Crystal record: Mg3Lu3Ir2Au (P-62m)

Mg3Lu3Ir2Au was modelled from Mg3Y3Ir2Au (P-62m) by replacing Y by Lu.

How was it computed?
We optimised the atoms and lattice with plane-wave r2SCAN in VASP, keeping the symmetry. For comparison we relaxed it with PBEsol (VASP) and the machine-learned potential PET-MAD-S 1.6.

Computing times, on virtual CPUs of a shared Intel Xeon server
Method | k-points | One run
r2SCAN (VASP) | 5×5×8 | not given
r2SCAN (GPAW) | 5×5×8 | 11 min on 8 CPUs
PBEsol (VASP) | 5×5×8 | not given
r2SCAN-L (VASP) | 5×5×8 | not given
PET-MAD-S 1.6 | n/a | under 1 s on 1 CPU
One run is the wall time to compute the 9-atom cell from scratch, at fixed geometry with those k-points, plus any analysis of its bands, orbitals and charges, which differs between methods.

The density of states is a broadened average over interpolated bands, and can be 20% or more from the value at the Fermi level itself.

Where are the atoms?
The crystal is hexagonal (P-62m). Its primitive cell in fractional coordinates:
a, b, c = 7.243, 7.243, 3.983 Å; α, β, γ = 90°, 90°, 120°
Mg 0 0.2533 0.5
Mg 0.2533 0 0.5
Mg 0.7467 0.7467 0.5
Lu 0 0.5826 0
Lu 0.5826 0 0
Lu 0.4174 0.4174 0
Ir 0.6667 0.3333 0.5
Ir 0.3333 0.6667 0.5
Au 0 0 0

What does the calculation predict?
Property | Method and value
Formation energy (eV/atom) | r2SCAN gives −0.745, PBEsol gives −0.646, PET-MAD-S 1.6 gives −0.725
Volume per atom (Å³) | r2SCAN gives 20.11, PBEsol gives 19.76, PET-MAD-S 1.6 gives 19.86
Bulk modulus (GPa) | PET-MAD-S 1.6 gives 94
Density of states within 0.4 eV of E_F (states/eV per atom) | r2SCAN gives 0.52, PBEsol gives 0.56

It has no band gap in r2SCAN.

What is known of its stability?
At 0 K, PET-MAD-S 1.6 finds no imaginary vibration in a supercell of 18 atoms.